GdNiGe3 (P2/m)

The starting structure is Materials Project mp-1079303.

Method
VASP relaxed the atoms and the lattice in PBE+U, with PBE PAW potentials (Ni_pv, Ge_d, Gd), a 520 eV cutoff, Gaussian smearing of 0.1 eV, U = 6 eV on Gd f and 5×5×3 k-points along the computed cell's own vectors. The spins are collinear and spin–orbit coupling is left out, so no moment has an orbital part. An atom's moment is the part within a sphere round it, so the atoms' moments needn't add up to the cell's. In a test, a search of spin orders like the one below ended with antiparallel spins for three in four known antiferromagnets, and with parallel ones for seven in eight ferromagnets.

Computing times, on virtual CPUs of a shared Intel Xeon server
Method | k-points | Work | Runs | Total CPU time
PBE+U (VASP) | 5×5×3 | 1 cell of 20 atoms, relaxed | 9 | 40 h
A total includes any relaxation, mostly from another method's geometry, and further runs for band edges, spin states, other properties or references, whose cells and meshes can differ.

The relaxed crystal lies within 0.1 Å of the higher symmetry Cmmm. In a test of crystals so near a higher symmetry, about one in twenty had stopped over 1 meV per atom short of its minimum. The PBE+U formation energy is against the pure elements, each relaxed by the same method, and has no fitted corrections. In a test on known compounds, such values lay typically 0.05 eV per atom from measured enthalpies, and over 0.18 in one case of ten. It doesn't show whether the crystal is stable against other compounds.

Structure
The crystal is monoclinic (P2/m). Its 20-atom cell in fractional coordinates:
a, b, c = 5.839, 5.839, 11.074 Å; α, β, γ = 97.57°, 82.43°, 90.13°
Ni 0.8043 0.1957 0.7797
Ni 0.6957 0.3043 0.2203
Ni 0.3043 0.6957 0.7797
Ni 0.1957 0.8043 0.2203
Ge 0.8582 0.1418 0.5669
Ge 0.6418 0.3582 0.4331
Ge 0.5297 0.9703 0.8857
Ge 0.4703 0.0297 0.1143
Ge 0.9718 0.0282 0.1146
Ge 0.5282 0.4718 0.8854
Ge 0.3582 0.6418 0.5669
Ge 0.1418 0.8582 0.4331
Ge 0.0297 0.4703 0.8857
Ge 0.9703 0.5297 0.1143
Ge 0.4718 0.5282 0.1146
Ge 0.0282 0.9718 0.8854
Gd 0.6655 0.8345 0.338
Gd 0.3345 0.1655 0.662
Gd 0.1655 0.3345 0.338
Gd 0.8345 0.6655 0.662

Spin moments in μB, in the same order of atoms:
PBE+U: 0.00 0.00 0.00 0.00 0.00 0.00 0.00 0.00 0.00 0.00 0.00 0.00 0.00 0.00 0.00 0.00 6.91 6.91 −6.91 −6.91

Results
Property | Method and value
Net spin moment of the 20-atom cell | PBE+U gives 0.00 μB
Formation energy | PBE+U gives −0.567 eV/atom
Volume | PBE+U gives 18.55 Å³ per atom

In PBE+U the state given has antiparallel spins that cancel, and no gap or one of under 0.1 eV. Its spins started with sizes of 7 μB on Gd. The cell was doubled to hold this order. The crystal was first relaxed from a start with the spin of Gd opposed to those of the 3d metals, and two other patterns of signs were then tried at that geometry. The lower lay 4 meV per atom of Gd below the first state, so it was relaxed in its turn and is the one given. The first had parallel spins, with a net moment of 28.38 μB for this cell. So small a difference leaves the true order open. The relaxation kept the symmetry of the atoms and their starting spins. Any distortions of under 0.02 Å were then averaged out. The crystal started in the space group Cmmm and ended in P2/m. That change may belong to this one state at 0 K, and need not be seen in a sample.